Relaxed structures: TiRh3

In TiRh3, one Ti atom in 8 was replaced by Al, Ga or Ge. All runs used one cell of 32 atoms, in which the atoms and the lattice relaxed.

Al substituting for Ti in TiRh3 (Pm-3m), 1 in 8, relaxed in r2SCAN:
{"group": "Pm-3m", "cell": {"a": 7.635}, "sites": [["Al", "1a", 0, 0, 0], ["Rh", "12i", 0, 0.2493, 0.2493], ["Rh", "12j", 0.2502, 0.2502, 0.5], ["Ti", "1b", 0.5, 0.5, 0.5], ["Ti", "3c", 0, 0.5, 0.5], ["Ti", "3d", 0, 0, 0.5]]}

Al substituting for Ti in TiRh3 (Pm-3m), 1 in 8, relaxed in PBEsol:
{"group": "Pm-3m", "cell": {"a": 7.595}, "sites": [["Al", "1a", 0, 0, 0], ["Rh", "12i", 0, 0.2496, 0.2496], ["Rh", "12j", 0.2502, 0.2502, 0.5], ["Ti", "1b", 0.5, 0.5, 0.5], ["Ti", "3c", 0, 0.5, 0.5], ["Ti", "3d", 0, 0, 0.5]]}

Ga substituting for Ti in TiRh3 (Pm-3m), 1 in 8, relaxed in r2SCAN:
{"group": "Pm-3m", "cell": {"a": 7.638}, "sites": [["Ga", "1a", 0, 0, 0], ["Rh", "12i", 0, 0.2498, 0.2498], ["Rh", "12j", 0.2503, 0.2503, 0.5], ["Ti", "1b", 0.5, 0.5, 0.5], ["Ti", "3c", 0, 0.5, 0.5], ["Ti", "3d", 0, 0, 0.5]]}

Ga substituting for Ti in TiRh3 (Pm-3m), 1 in 8, relaxed in PBEsol:
{"group": "Pm-3m", "cell": {"a": 7.597}, "sites": [["Ga", "1a", 0, 0, 0], ["Rh", "12i", 0, 0.25, 0.25], ["Rh", "12j", 0.2503, 0.2503, 0.5], ["Ti", "1b", 0.5, 0.5, 0.5], ["Ti", "3c", 0, 0.5, 0.5], ["Ti", "3d", 0, 0, 0.5]]}

Ge substituting for Ti in TiRh3 (Pm-3m), 1 in 8, relaxed in r2SCAN:
{"group": "Pm-3m", "cell": {"a": 7.638}, "sites": [["Ge", "1a", 0, 0, 0], ["Rh", "12i", 0, 0.2498, 0.2498], ["Rh", "12j", 0.25, 0.25, 0.5], ["Ti", "1b", 0.5, 0.5, 0.5], ["Ti", "3c", 0, 0.5, 0.5], ["Ti", "3d", 0, 0, 0.5]]}

Ge substituting for Ti in TiRh3 (Pm-3m), 1 in 8, relaxed in PBEsol:
{"group": "Pm-3m", "cell": {"a": 7.597}, "sites": [["Ge", "1a", 0, 0, 0], ["Rh", "12i", 0, 0.2499, 0.2499], ["Rh", "12j", 0.25, 0.25, 0.5], ["Ti", "1b", 0.5, 0.5, 0.5], ["Ti", "3c", 0, 0.5, 0.5], ["Ti", "3d", 0, 0, 0.5]]}
